Computed properties of AlNiCu2 (Pmm2)

This crystal was modelled from IrNiCu2 (Pmm2; itself made from Ir by substitution) by replacing Ir by Al.

Structure relaxed by r2SCAN in our DFT code. Relaxed separately: PBEsol (our DFT code).

Computing times, on virtual CPUs of a shared AMD EPYC server
Method | k-points | One run
r2SCAN (our DFT code) | 14×10×7 | 82 s on 1 CPU
PBEsol (our DFT code) | 14×10×7 | 42 s on 1 CPU
r2SCAN+rVV10 (VASP) | 14×10×7 | not given
HSE06 (our DFT code) | 11×8×6 | 81 s on 2 CPUs
MN12-SX (VASP) | 12×10×6 | not given
One run is the wall time to compute the 4-atom cell from scratch, at fixed geometry with those k-points, plus any analysis of its bands, orbitals and charges, which differs between methods. MN12-SX (VASP) takes its exact exchange from every second k-point along each axis.

The properties listed below are for a state with no moment on Ni. The plasma energy is the unscreened one, from the bands' slopes on the Fermi surface, which was sampled on a fine grid of its own, and not on the k-mesh. It is not the plasmon's energy, which is shifted by transitions between bands. Among metals that have been measured, Drude fits to optical data mostly come within 10% of such values for simple and noble metals. They are up to about 40% lower for transition metals and their compounds, and lower still for strongly correlated ones. The mean over directions is a root mean square. The resistivity is only the part that phonons cause in a perfect, ordered crystal, by the Boltzmann equation with harmonic phonons and no thermal expansion. In tests, half of 74 compounds measured 1.1 to 2 times r2SCAN's value, or 1.2 to 2.1 times PBEsol's, in part from their defects. A quarter measured more, carbides often several times as much, and a few about a third less than was computed. The mean over directions is the inverse of the mean conductivity, and is near a polycrystal's value.

Property | r2SCAN | PBEsol
Formation energy (eV/atom) | −0.249 | −0.257
Volume per atom (Å³) | 11.69 | 11.62
Resistivity from phonons at 300 K (mean over directions), in μΩ cm | 5.69 | 5.65
Drude plasma energy (mean over directions), in eV | 6.45 | 6.28

It has no band gap in r2SCAN. It has none in HSE06 or MN12-SX either. Local-orbital BLYP in the program SIESTA disagrees on the volume per atom, giving 12.66 Å³.

At 0 K, r2SCAN finds no imaginary vibration in a supercell of 160 atoms.

The crystal is orthorhombic, Pmm2 (No. 25), with a = 2.709 Å, b = 3.262 Å, c = 5.292 Å. Its sites are Ni 1d (1/2, 1/2, 0.254); Cu 1a (0, 0, 0.000), 1d (1/2, 1/2, 0.758); Al 1a (0, 0, 0.488).